Relaxed structures from a DFT study of interstitial O in CdS (P63mc)

They can include metastable forms and reference structures, such as a clean host or a free molecule. Learned potentials proposed many of the starting structures, and made any amorphous part.

A periodic cell (Cd24OS24), relaxed in DD-RSH-CAM:
49
Lattice="8.2872 0 -6.7361 -4.1436 7.1769 -6.7361 4.1436 7.1769 6.7361" pbc="T T T"
Cd 2.111 8.376 -10.092
O 5.556 5.727 -9.731
S 2.044 8.396 -7.566
S 6.171 8.448 -7.636
S 3.882 4.652 -7.416
Cd 6.04 5.94 -7.283
Cd 4.107 9.614 -6.753
Cd 8.248 9.561 -6.752
Cd 8.237 2.414 -6.749
Cd 1.929 6.037 -6.692
S 6.223 6.001 -4.513
S 0.121 9.75 -4.267
S 4.152 2.381 -4.15
S 8.277 2.441 -4.218
S 2.188 6.089 -4.192
S 8.264 9.536 -4.228
S 4.174 9.643 -4.217
S 6.129 13.189 -4.234
S -1.712 6.235 -4.112
Cd 4.266 4.827 -3.494
Cd 8.212 4.875 -3.477
Cd 6.184 8.275 -3.469
Cd 0.247 4.761 -3.363
Cd 2.104 8.466 -3.367
Cd -1.971 8.683 -3.406
Cd 2.076 1.228 -3.31
Cd 4.069 12.012 -3.338
Cd 7.89 11.762 -3.19
S -0.005 4.789 -0.866
S 4.094 4.821 -0.934
S 8.2 4.808 -0.919
S 6.151 8.337 -0.913
S 2.036 1.193 -0.778
S 2.047 8.412 -0.837
S 10.319 8.379 -0.834
S -0.071 11.98 -0.799
S 4.022 11.998 -0.799
Cd 4.117 2.458 -0.068
Cd 2.047 6.014 -0.024
Cd 6.139 5.974 -0.021
Cd 10.251 5.977 -0.04
Cd 4.141 9.586 -0.027
Cd 8.205 9.441 0.066
Cd 1.944 13.158 0.096
S 2.062 6.036 2.517
S 6.197 6.054 2.511
S 4.165 9.587 2.52
Cd 4.141 4.913 3.398
Cd 2.074 8.425 3.366

A periodic cell (Cd24OS24, charge -1, net moment 1 μB), relaxed in DD-RSH-CAM:
49
Lattice="8.2872 0 -6.7361 -4.1436 7.1769 -6.7361 4.1436 7.1769 6.7361" pbc="T T T"
O 4.15 7.172 -12.654
Cd 4.155 4.835 -10.084
Cd 2.16 8.376 -10.1
Cd 6.207 8.368 -10.097
S 4.121 4.828 -7.533
S 6.204 8.333 -7.547
S 2.146 8.4 -7.545
Cd 8.295 2.194 -6.652
Cd 6.259 5.931 -6.738
Cd 2.017 5.998 -6.737
Cd 4.198 9.65 -6.733
Cd -2.261 6.095 -6.619
Cd 6.43 13.273 -6.639
S 4.221 2.4 -4.23
S 2.116 5.959 -4.185
S 6.277 6.026 -4.187
S 0.008 9.532 -4.244
S 4.141 9.599 -4.181
S 8.294 9.624 -4.24
S 8.332 2.512 -4.092
S -1.982 5.941 -4.068
S 6.155 13.135 -4.067
Cd 4.223 4.788 -3.393
Cd 2.084 8.36 -3.389
Cd 6.238 8.426 -3.384
Cd 0.087 4.738 -3.276
Cd 8.36 4.875 -3.28
Cd 4.083 11.969 -3.264
S 0.014 11.845 -0.956
S 2.17 1.257 -0.937
S 4.21 4.81 -0.852
S 10.277 8.442 -0.941
S 0.028 4.674 -0.756
S 8.418 4.878 -0.757
S 2.083 8.328 -0.848
S 6.181 8.415 -0.847
S 4.039 12.029 -0.744
Cd 4.2 2.408 -0.048
Cd 2.089 5.926 -0.027
Cd 6.293 6.011 -0.04
Cd 0.002 9.526 -0.045
Cd 4.101 9.622 -0.025
Cd 8.258 9.606 -0.03
S 2.114 6.025 2.498
S 6.223 5.98 2.491
S 4.197 9.574 2.506
Cd 4.153 4.76 3.289
Cd 2.09 8.427 3.293
Cd 6.284 8.37 3.299

A periodic cell (Cd24OS24, charge -2), relaxed in DD-RSH-CAM:
49
Lattice="8.2872 0 -6.7361 -4.1436 7.1769 -6.7361 4.1436 7.1769 6.7361" pbc="T T T"
O 4.388 7.317 -12.288
Cd 5.817 8.126 -10.527
Cd 4.188 4.836 -10.139
Cd 2.161 8.392 -10.099
S 6.165 8.29 -7.756
S 4.133 4.83 -7.557
S 2.168 8.414 -7.527
Cd 8.193 9.484 -6.853
Cd 2.016 5.988 -6.77
Cd 6.295 5.957 -6.788
Cd 4.264 9.677 -6.81
Cd -2.305 6.169 -6.574
Cd 8.355 2.098 -6.549
Cd 6.72 13.46 -6.436
S 4.204 2.391 -4.261
S -0.165 9.462 -4.262
S 8.241 9.596 -4.288
S 2.146 5.934 -4.203
S 6.285 6.075 -4.21
S 4.058 9.585 -4.223
S 8.187 2.723 -4.004
S -1.849 5.7 -4.041
S 6.134 13.126 -3.966
Cd 4.263 4.78 -3.423
Cd 1.961 8.352 -3.445
Cd 6.163 8.457 -3.391
Cd -0.084 11.856 -3.418
Cd 4.04 11.939 -3.268
Cd 0.218 4.627 -3.192
Cd 8.374 5.043 -3.145
S 2.243 1.284 -0.996
S 4.252 4.836 -0.874
S 2.053 8.334 -0.887
S 10.305 8.464 -0.938
S 0.02 11.852 -0.919
S 6.17 8.426 -0.849
S 0.076 4.611 -0.688
S 4 12.051 -0.744
S 8.541 4.977 -0.64
Cd 8.278 9.611 -0.058
Cd 4.231 2.435 -0.043
Cd 2.11 5.938 -0.035
Cd 6.34 6.012 -0.02
Cd 4.071 9.637 -0.043
S 6.149 5.906 2.505
S 2.118 6.074 2.493
S 4.222 9.514 2.478
Cd 6.296 8.307 3.268
Cd 2.074 8.472 3.298

A periodic cell (Cd24OS24), relaxed in HSE06:
49
Lattice="8.2872 0 -6.7361 -4.1436 7.1769 -6.7361 4.1436 7.1769 6.7361" pbc="T T T"
Cd 6.197 8.397 -10.099
Cd 4.57 4.585 -9.92
O 2.732 5.725 -9.74
S 2.088 8.446 -7.596
S 6.245 8.39 -7.564
S 4.402 4.687 -7.412
Cd 2.226 5.939 -7.25
Cd -2.001 5.998 -6.745
Cd 6.378 6.033 -6.665
Cd 4.17 9.588 -6.747
Cd 6.314 13.123 -6.657
S 2.094 6.065 -4.481
S 8.289 2.446 -4.218
S 4.018 2.508 -4.202
S -1.975 6.027 -4.22
S 8.33 9.535 -4.229
S -0.01 9.587 -4.203
S 4.141 9.587 -4.218
S 6.253 6.04 -4.149
S 5.843 13.419 -4.138
Cd 4.073 4.927 -3.474
Cd 2.022 1.226 -3.36
Cd 6.13 1.499 -3.362
Cd 0.148 4.868 -3.442
Cd 2.068 8.339 -3.436
Cd 6.223 8.445 -3.355
Cd 3.888 11.945 -3.402
Cd 8.301 4.819 -3.324
S 0.077 4.804 -0.892
S 4.157 4.782 -0.917
S 2.116 8.36 -0.889
S 4.151 11.949 -0.895
S 2.08 1.205 -0.83
S 8.341 4.822 -0.789
S 10.407 8.326 -0.811
S 6.233 8.388 -0.83
S 0.056 11.955 -0.799
Cd 6.199 5.979 -0.058
Cd 0.012 2.43 -0.027
Cd 4.144 2.415 -0.002
Cd 2.131 5.982 -0.016
Cd 0.063 9.545 -0.034
Cd 8.331 9.473 0.038
Cd 4.16 9.581 0
S 2.058 5.986 2.514
S 6.058 6.042 2.482
S 4.115 9.623 2.531
Cd 4.078 4.782 3.397
Cd 2.103 8.345 3.379

A periodic cell (Cd24OS24), relaxed in DD-RSH-CAM:
49
Lattice="8.2872 0 -6.7361 -4.1436 7.1769 -6.7361 4.1436 7.1769 6.7361" pbc="T T T"
Cd 6.198 8.402 -10.099
Cd 4.562 4.593 -9.914
O 2.726 5.714 -9.737
S 2.09 8.444 -7.598
S 6.246 8.391 -7.564
S 4.406 4.685 -7.405
Cd 2.228 5.937 -7.252
Cd -1.998 5.999 -6.745
Cd 6.383 6.035 -6.663
Cd 4.169 9.588 -6.747
Cd 6.321 13.12 -6.641
S 2.092 6.067 -4.492
S 4.017 2.506 -4.202
S 8.29 2.451 -4.218
S -1.981 6.031 -4.219
S 8.327 9.541 -4.228
S -0.008 9.588 -4.203
S 4.139 9.588 -4.218
S 6.255 6.041 -4.145
S 5.859 13.411 -4.118
Cd 4.071 4.927 -3.482
Cd 2.02 1.227 -3.361
Cd 6.129 1.495 -3.366
Cd 0.145 4.872 -3.446
Cd 2.068 8.338 -3.439
Cd 6.221 8.447 -3.356
Cd 3.889 11.95 -3.406
Cd 8.304 4.821 -3.317
S 0.078 4.807 -0.896
S 4.158 4.78 -0.923
S 2.117 8.357 -0.892
S 4.152 11.949 -0.896
S 2.078 1.206 -0.829
S 8.346 4.824 -0.782
S 10.409 8.32 -0.806
S 6.231 8.388 -0.831
S 0.059 11.954 -0.798
Cd 6.199 5.978 -0.063
Cd 0.011 2.434 -0.028
Cd 4.145 2.413 -0.004
Cd 2.134 5.98 -0.015
Cd 0.065 9.544 -0.034
Cd 8.33 9.469 0.038
Cd 4.157 9.582 0.001
S 2.058 5.987 2.515
S 6.057 6.044 2.479
S 4.111 9.625 2.534
Cd 4.079 4.784 3.398
Cd 2.099 8.346 3.382

A periodic cell (Cd24OS24, charge +1, atomic moments summing to 0.7 μB), relaxed in r2SCAN+rVV10:
49
Lattice="8.2872 0 -6.7361 -4.1436 7.1769 -6.7361 4.1436 7.1769 6.7361" pbc="T T T"
Cd 2.072 8.323 -10.064
Cd 6.222 8.729 -9.968
S 4.101 4.72 -7.464
S 2.053 8.311 -7.545
S 6.202 8.341 -7.524
Cd 6.194 5.931 -6.772
Cd 6.211 13.118 -6.774
Cd 8.26 2.333 -6.69
Cd 2.027 5.944 -6.693
Cd 4.106 9.527 -6.727
S -1.971 6.443 -4.555
S 0.051 9.59 -4.252
S 4.16 2.36 -4.168
S 8.227 2.421 -4.172
S 1.963 5.941 -4.169
S 6.157 5.94 -4.239
S 4.144 9.511 -4.202
S 8.284 9.452 -4.205
S 6.349 13.14 -4.235
O -2.109 5.188 -3.627
Cd 4.252 11.921 -3.481
Cd 4.097 4.77 -3.396
Cd 8.223 4.814 -3.351
Cd 2.062 8.344 -3.361
Cd 6.189 8.291 -3.373
Cd 10.362 8.3 -3.343
Cd 0.172 4.484 -3.204
Cd 8.096 11.697 -3.188
S 2.045 1.203 -0.866
S 4.134 4.77 -0.859
S -0.031 11.882 -0.868
S 4.208 11.87 -0.931
S 0 4.738 -0.751
S 8.281 4.736 -0.819
S 2.056 8.311 -0.837
S 6.232 8.316 -0.845
S 10.351 8.336 -0.821
Cd 2.101 13.078 -0.424
Cd 4.136 2.382 -0.058
Cd 4.143 9.493 -0.075
Cd 2.09 5.942 0.038
Cd 6.209 5.934 -0.006
Cd 0.019 9.513 0.011
Cd 8.283 9.483 0.049
S 6.287 5.941 2.536
S 4.129 9.445 2.466
S 2.058 5.92 2.562
Cd 4.18 4.789 3.321
Cd 6.235 8.333 3.323
